Crystal record: Al8P3As5 (Amm2)

This crystal was derived from Ga8P3As5 (Amm2; itself made from GaAs by substitution) by replacing Ga by Al.

How was it computed?
VASP relaxed the cell in r2SCAN, with PBE PAW potentials (Al, P, As), a 450 eV cutoff, Gaussian smearing of 0.02 eV. That geometry also served for the hybrid HSE06@PBE (GPAW). A copy was also relaxed with PBEsol (VASP).

Computing times, on virtual CPUs of a shared Intel Xeon server
Method | k-points | One run
r2SCAN (VASP) | 7×3×3 | not given
PBEsol (VASP) | 7×3×3 | not given
SCAN (GPAW) | 7×3×3 | 3.4 min on 8 CPUs
HSE06@PBE (GPAW) | 4×2×2 | 3.2 min on 2 CPUs
One run is the wall time to compute the 16-atom cell from scratch, at fixed geometry with those k-points, plus any analysis of its bands, orbitals and charges, which differs between methods.

The formation energy's elemental references include orthorhombic P.

Where are the atoms?
The crystal is orthorhombic (Amm2). Its primitive cell in fractional coordinates:
a, b, c = 3.959, 9.696, 9.696 Å; α, β, γ = 109.48°, 90°, 90°
P 0 0.003 0.2516
P 0.5 0.369 0.369
P 0 0.2516 0.003
Al 0 0.4953 0.9988
Al 0.5 0.3739 0.6156
Al 0 0.2487 0.2487
Al 0.5 0.1332 0.8814
Al 0 0.9988 0.4953
Al 0.5 0.8814 0.1332
Al 0 0.7531 0.7531
Al 0.5 0.6156 0.3739
As 0.5 0.1251 0.6251
As 0.5 0.8808 0.8808
As 0 0.7466 0.4988
As 0.5 0.6251 0.1251
As 0 0.4988 0.7466

What does the calculation predict?
Property | Method and value
Band gap (eV) | r2SCAN gives 1.71, HSE06@PBE gives 2.04, PBEsol gives 1.25
Formation energy (eV/atom) | r2SCAN gives −0.671, PBEsol gives −0.482
Volume per atom (Å³) | r2SCAN gives 21.93, PBEsol gives 21.96
Harmonic-mean electron mass (m_e) | r2SCAN gives 0.316, PBEsol gives 0.310

In r2SCAN the gap is indirect; the valence edge is mainly As p; the conduction edge is mainly Al p and As s.

What is known of its stability?
At 0 K, PBEsol finds no imaginary vibration at the zone centre.